Relaxed structures: InGaNAs

Films of InGaNAs with (11-20) faces were cut to different thicknesses. Each has the bulk's composition, and bare surfaces. Indices refer to the conventional cell of the ordered crystal (R3m). The in-plane lattice was held at the bulk's, and all atoms relaxed.

InGaNAs (R3m), relaxed in PBEsol (VASP):
{"group": "R3m", "cell": {"a": 3.616, "c": 19.808}, "sites": [["As", "3a", 0, 0, 0.0119], ["Ga", "3a", 0, 0, 0.1386], ["In", "3a", 0, 0, 0.6045], ["N", "3a", 0, 0, 0.495]]}

The (11-20) surface of InGaNAs (R3m), 3.6 Å film, relaxed in PBEsol (VASP):
8
Lattice="6.9254 -0.0009 0 -1.8865 5.9708 0 0 0 14.8073" pbc="T T F"
As -0.675 3.006 5.916
In 5.487 0.784 7.09
Ga 1.333 3.901 7.119
N 1.729 5.741 7.106
Ga 2.276 0.916 7.688
N 2.672 2.755 7.702
In 4.544 3.77 7.717
As 0.269 0.021 8.891

The (11-20) surface of InGaNAs (R3m), 5.4 Å film, relaxed in PBEsol (VASP):
12
Lattice="6.9254 -0.0009 0 -1.8865 5.9708 0 0 0 16.6146" pbc="T T F"
As -0.862 3.2 5.939
In 5.449 0.714 6.486
N 1.669 5.783 6.778
Ga 1.39 3.914 6.927
As 0.265 0.045 8.307
Ga 2.681 0.729 8.307
N 2.53 2.846 8.307
In 4.744 3.483 8.307
Ga 1.39 3.914 9.688
N 1.669 5.783 9.837
In 5.449 0.714 10.129
As -0.862 3.2 10.676

The (11-20) surface of InGaNAs (R3m), 7.2 Å film, relaxed in PBEsol (VASP):
16
Lattice="6.9254 -0.0009 0 -1.8865 5.9708 0 0 0 18.4219" pbc="T T F"
As -0.825 3.199 5.782
In 5.427 0.779 6.538
N 1.719 5.753 7.036
Ga 1.308 3.884 7.077
In 4.633 3.56 8.002
As 0.202 0.078 8.347
N 2.518 2.866 8.273
Ga 2.653 0.775 8.366
As -0.741 3.064 10.075
Ga 1.71 3.76 10.056
N 1.575 5.851 10.149
In 5.576 0.575 10.419
Ga 2.251 0.899 11.345
N 2.663 2.768 11.386
In 4.484 3.765 11.884
As 0.118 0.214 12.64
